Relaxed structures: PbSe

Films of PbSe with (001) faces were cut to different thicknesses. Each has the bulk's composition, and bare surfaces. The in-plane lattice was held at the bulk's, and all atoms relaxed.

The (001) surface of PbSe (Fm-3m), 15.5 Å film, relaxed in r2SCAN (VASP):
10
Lattice="4.3691 0 0 0 4.3691 0 0 0 25.3793" pbc="T T F"
Se 3.277 1.092 6.59
Pb 1.092 3.277 6.645
Pb 3.277 1.092 9.527
Se 1.092 3.277 9.547
Se 3.277 1.092 12.69
Pb 1.092 3.277 12.69
Se 1.092 3.277 15.832
Pb 3.277 1.092 15.853
Pb 1.092 3.277 18.734
Se 3.277 1.092 18.789
